Computed properties of Co2NiSn (Fm-3m)

Co2NiSn was derived from Cu2NiSn (Fm-3m) by replacing Cu by Co.

We optimised the atoms and lattice with plane-wave PBEsol in VASP, keeping the symmetry. For comparison we relaxed it with the machine-learned potential MACE-MPA-0.

Computing times, on virtual CPUs of a shared Intel Xeon server
Method | k-points | One run
PBEsol (VASP) | 11×11×11 | 77 s on 1 CPU
MACE-MPA-0 | n/a | under 1 s on 1 CPU
One run is the wall time to compute the 4-atom cell from scratch, at fixed geometry with those k-points, plus any analysis of its bands, orbitals and charges, which differs between methods.

A machine-learned potential finds that this structure, once disturbed, distorts and gains at least 42 meV per atom. The Fermi velocity is from interpolated bands, which at times puts it 10 to 20% too low. The density of states is a broadened average over interpolated bands, and can be 20% or more from the value at the Fermi level itself. Bulk Co2NiSn was computed with parallel spins. At its relaxed geometry under PBEsol, one antiparallel start ends about 35 meV per magnetic atom higher, and no other order was tried.

data_Co2NiSn
_symmetry_space_group_name_H-M 'Fm-3m'
_symmetry_Int_Tables_number 225
_cell_length_a 5.845
_cell_length_b 5.845
_cell_length_c 5.845
_cell_angle_alpha 90
_cell_angle_beta 90
_cell_angle_gamma 90
loop_
_atom_site_label
_atom_site_fract_x
_atom_site_fract_y
_atom_site_fract_z
Ni1 0 0 0.5
Co1 0.25 0.25 0.25
Sn1 0 0 0

At 0 K, PBEsol finds no imaginary vibration at the zone centre, though MACE-MPA-0 finds almost no stiffness against one strain. In PBEsol it is unstable against its elements.

Property | PBEsol | MACE-MPA-0
Formation energy (eV/atom) | 0.025 | 0.068
Spin moment per atom (μB) | 0.61 | n/a
Volume per atom (Å³) | 12.48 | 12.89
Density of states at E_F (states/eV per atom) | 1.40 | n/a
Highest phonon at Γ (cm⁻¹) | 249 | 195
Mean Fermi velocity (10⁵ m/s) | 2.2 | n/a

It has no band gap in PBEsol, and the states at the Fermi level are mainly Co d and Ni d.